Relaxed structures: Ag3AsSe3

Hydrostatic pressure was applied to Ag3AsSe3. The atoms and the lattice relaxed at each pressure.

Ag3AsSe3 (R3c), unstable to distortion according to a learned potential, relaxed in r2SCAN (VASP):
{"group": "R3c", "cell": {"a": 11.372, "c": 8.965}, "sites": [["Ag", "18b", 0.0748, 0.3647, 0.9491], ["As", "6a", 0, 0, 0.4931], ["Se", "18b", 0.0948, 0.2152, 0.6253]]}

Ag3AsSe3 (R3c), at 1.5 GPa, relaxed in r2SCAN (VASP):
{"group": "R3c", "cell": {"a": 11.296, "c": 8.664}, "sites": [["Ag", "18b", 0.0794, 0.369, 0.9516], ["As", "6a", 0, 0, 0.4851], ["Se", "18b", 0.0891, 0.2139, 0.6254]]}

Ag3AsSe3 (R3c), at 1.5 GPa, relaxed in PBEsol (VASP):
{"group": "R3c", "cell": {"a": 11.28, "c": 8.129}, "sites": [["Ag", "18b", 0.0723, 0.3761, 0.9675], ["As", "6a", 0, 0, 0.4584], ["Se", "18b", 0.0842, 0.2114, 0.6185]]}

Ag3AsSe3 (R3c), at 3 GPa, relaxed in r2SCAN (VASP):
{"group": "R3c", "cell": {"a": 11.221, "c": 8.454}, "sites": [["Ag", "18b", 0.0838, 0.3726, 0.9535], ["As", "6a", 0, 0, 0.479], ["Se", "18b", 0.0845, 0.2131, 0.6255]]}

Ag3AsSe3 (R3c), at 3 GPa, relaxed in PBEsol (VASP):
{"group": "R3c", "cell": {"a": 11.202, "c": 7.974}, "sites": [["Ag", "18b", 0.0781, 0.3764, 0.9652], ["As", "6a", 0, 0, 0.4549], ["Se", "18b", 0.08, 0.2105, 0.6219]]}

Ag3AsSe3 (R3c), at 4.5 GPa, relaxed in r2SCAN (VASP):
{"group": "R3c", "cell": {"a": 11.162, "c": 8.279}, "sites": [["Ag", "18b", 0.0871, 0.375, 0.9547], ["As", "6a", 0, 0, 0.4743], ["Se", "18b", 0.0807, 0.2123, 0.6259]]}

Ag3AsSe3 (R3c), at 4.5 GPa, relaxed in PBEsol (VASP):
{"group": "R3c", "cell": {"a": 11.128, "c": 7.84}, "sites": [["Ag", "18b", 0.0837, 0.3765, 0.9622], ["As", "6a", 0, 0, 0.4527], ["Se", "18b", 0.076, 0.2099, 0.6257]]}

Ag3AsSe3 (R3c), at 6 GPa, relaxed in r2SCAN (VASP):
{"group": "R3c", "cell": {"a": 11.102, "c": 8.142}, "sites": [["Ag", "18b", 0.0905, 0.3764, 0.9548], ["As", "6a", 0, 0, 0.4709], ["Se", "18b", 0.0774, 0.2117, 0.627]]}

Ag3AsSe3 (R3c), at 6 GPa, relaxed in PBEsol (VASP):
{"group": "R3c", "cell": {"a": 11.059, "c": 7.716}, "sites": [["Ag", "18b", 0.0892, 0.3772, 0.9597], ["As", "6a", 0, 0, 0.4501], ["Se", "18b", 0.0722, 0.2095, 0.629]]}
